Relaxed structures: K6H4ClF

In K6H4ClF, every K atom was replaced by Na, Rb or Cs. Each began in the structure of K6H4ClF, and the atoms and the lattice relaxed within its symmetry.

K6H4ClF (C2/m), relaxed in r2SCAN+D3(BJ):
{"group": "C2/m", "cell": {"a": 20.749, "b": 4.01, "c": 6.985, "beta": 109.46}, "sites": [["Cl", "2a", 0, 0, 0], ["F", "2d", 0, 0.5, 0.5], ["H", "4i", 0.1657, 0.5, 0.34], ["H", "4i", 0.1712, 0, 0.8327], ["K", "4i", 0.0821, 0, 0.4398], ["K", "4i", 0.0909, 0.5, 0.8973], ["K", "4i", 0.2457, 0, 0.2537]]}

Na6H4ClF (C2/m), relaxed in PBEsol:
{"group": "C2/m", "cell": {"a": 18.071, "b": 3.494, "c": 6.113, "beta": 109.56}, "sites": [["Cl", "2a", 0, 0, 0], ["F", "2d", 0, 0.5, 0.5], ["H", "4i", 0.1698, 0.5, 0.3433], ["H", "4i", 0.1702, 0, 0.8309], ["Na", "4i", 0.0845, 0, 0.4417], ["Na", "4i", 0.0936, 0.5, 0.898], ["Na", "4i", 0.2459, 0, 0.2582]]}

Na6H4ClF (C2/m), relaxed in r2SCAN:
{"group": "C2/m", "cell": {"a": 18.073, "b": 3.496, "c": 6.105, "beta": 109.51}, "sites": [["Cl", "2a", 0, 0, 0], ["F", "2d", 0, 0.5, 0.5], ["H", "4i", 0.1697, 0.5, 0.3436], ["H", "4i", 0.1698, 0, 0.8306], ["Na", "4i", 0.0842, 0, 0.442], ["Na", "4i", 0.0932, 0.5, 0.8971], ["Na", "4i", 0.2459, 0, 0.2582]]}

Na6H4ClF (C2/m), relaxed in r2SCAN+D3(BJ):
{"group": "C2/m", "cell": {"a": 17.879, "b": 3.462, "c": 6.038, "beta": 109.5}, "sites": [["Cl", "2a", 0, 0, 0], ["F", "2d", 0, 0.5, 0.5], ["H", "4i", 0.1695, 0.5, 0.3437], ["H", "4i", 0.1707, 0, 0.8317], ["Na", "4i", 0.0847, 0, 0.4432], ["Na", "4i", 0.094, 0.5, 0.8982], ["Na", "4i", 0.2458, 0, 0.2577]]}

Rb6H4ClF (C2/m), relaxed in PBEsol:
{"group": "C2/m", "cell": {"a": 21.939, "b": 4.231, "c": 7.391, "beta": 109.6}, "sites": [["Cl", "2d", 0, 0.5, 0.5], ["F", "2a", 0, 0, 0], ["H", "4i", 0.1655, 0, 0.8386], ["H", "4i", 0.1706, 0.5, 0.3324], ["Rb", "4i", 0.0819, 0.5, 0.9373], ["Rb", "4i", 0.0898, 0, 0.3977], ["Rb", "4i", 0.2461, 0.5, 0.7532]]}

Rb6H4ClF (C2/m), relaxed in r2SCAN:
{"group": "C2/m", "cell": {"a": 22.168, "b": 4.281, "c": 7.459, "beta": 109.5}, "sites": [["Cl", "2a", 0, 0, 0], ["F", "2d", 0, 0.5, 0.5], ["H", "4i", 0.1649, 0.5, 0.3388], ["H", "4i", 0.1708, 0, 0.8324], ["Rb", "4i", 0.0812, 0, 0.4384], ["Rb", "4i", 0.0896, 0.5, 0.8959], ["Rb", "4i", 0.2458, 0, 0.2532]]}

Rb6H4ClF (C2/m), relaxed in r2SCAN+D3(BJ):
{"group": "C2/m", "cell": {"a": 21.966, "b": 4.245, "c": 7.389, "beta": 109.5}, "sites": [["Cl", "2a", 0, 0, 0], ["F", "2d", 0, 0.5, 0.5], ["H", "4i", 0.1645, 0.5, 0.3386], ["H", "4i", 0.1717, 0, 0.8331], ["Rb", "4i", 0.0815, 0, 0.4396], ["Rb", "4i", 0.0904, 0.5, 0.8966], ["Rb", "4i", 0.2456, 0, 0.2535]]}

Cs6H4ClF (C2/m), relaxed in PBEsol:
{"group": "C2/m", "cell": {"a": 23.175, "b": 4.464, "c": 7.79, "beta": 109.63}, "sites": [["Cl", "2a", 0, 0, 0], ["Cs", "4i", 0.0817, 0, 0.7243], ["Cs", "4i", 0.0906, 0.5, 0.283], ["Cs", "4i", 0.2461, 0, 0.2383], ["F", "2d", 0, 0.5, 0.5], ["H", "4i", 0.1642, 0.5, 0.9916], ["H", "4i", 0.1722, 0, 0.5101]]}

Cs6H4ClF (C2/m), relaxed in r2SCAN:
{"group": "C2/m", "cell": {"a": 23.536, "b": 4.542, "c": 7.923, "beta": 109.66}, "sites": [["Cl", "2d", 0, 0.5, 0.5], ["Cs", "4i", 0.0808, 0.5, 0.9394], ["Cs", "4i", 0.0899, 0, 0.3951], ["Cs", "4i", 0.2455, 0.5, 0.7539], ["F", "2a", 0, 0, 0], ["H", "4i", 0.1634, 0, 0.8368], ["H", "4i", 0.1722, 0.5, 0.3337]]}

Cs6H4ClF (C2/m), relaxed in r2SCAN+D3(BJ):
{"group": "C2/m", "cell": {"a": 23.325, "b": 4.505, "c": 7.855, "beta": 109.66}, "sites": [["Cl", "2a", 0, 0, 0], ["Cs", "4i", 0.0812, 0, 0.7215], ["Cs", "4i", 0.0908, 0.5, 0.2858], ["Cs", "4i", 0.2453, 0, 0.2359], ["F", "2d", 0, 0.5, 0.5], ["H", "4i", 0.163, 0.5, 0.9897], ["H", "4i", 0.1732, 0, 0.512]]}

Rb6H4ClF (C2/m), held on the lattice of K6H4ClF, relaxed in HSE06:
{"group": "C2/m", "cell": {"a": 21.078, "b": 4.065, "c": 7.106, "beta": 109.54}, "sites": [["Cl", "2d", 0, 0.5, 0.5], ["F", "2a", 0, 0, 0], ["H", "4i", 0.1644, 0, 0.8385], ["H", "4i", 0.1752, 0.5, 0.3359], ["Rb", "4i", 0.0842, 0.5, 0.9432], ["Rb", "4i", 0.0944, 0, 0.4015], ["Rb", "4i", 0.2452, 0.5, 0.7553]]}

Rb6H4ClF (C2/m), held on the lattice of K6H4ClF, relaxed in PBEsol:
{"group": "C2/m", "cell": {"a": 20.79, "b": 4.012, "c": 7.012, "beta": 109.58}, "sites": [["Cl", "2a", 0, 0, 0], ["F", "2d", 0, 0.5, 0.5], ["H", "4i", 0.1636, 0.5, 0.3379], ["H", "4i", 0.1762, 0, 0.8365], ["Rb", "4i", 0.0842, 0, 0.4445], ["Rb", "4i", 0.0948, 0.5, 0.9009], ["Rb", "4i", 0.2448, 0, 0.2561]]}

Rb6H4ClF (C2/m), held on the lattice of K6H4ClF, relaxed in r2SCAN:
{"group": "C2/m", "cell": {"a": 20.953, "b": 4.046, "c": 7.056, "beta": 109.48}, "sites": [["Cl", "2a", 0, 0, 0], ["F", "2d", 0, 0.5, 0.5], ["H", "4i", 0.1628, 0.5, 0.3383], ["H", "4i", 0.1769, 0, 0.8366], ["Rb", "4i", 0.0837, 0, 0.4463], ["Rb", "4i", 0.0951, 0.5, 0.8994], ["Rb", "4i", 0.2442, 0, 0.2566]]}

Rb6H4ClF (C2/m), held on the lattice of K6H4ClF, relaxed in r2SCAN+D3(BJ):
{"group": "C2/m", "cell": {"a": 20.749, "b": 4.01, "c": 6.985, "beta": 109.46}, "sites": [["Cl", "2a", 0, 0, 0], ["F", "2d", 0, 0.5, 0.5], ["H", "4i", 0.1623, 0.5, 0.3381], ["H", "4i", 0.1781, 0, 0.8375], ["Rb", "4i", 0.0841, 0, 0.448], ["Rb", "4i", 0.0961, 0.5, 0.8999], ["Rb", "4i", 0.2438, 0, 0.2577]]}
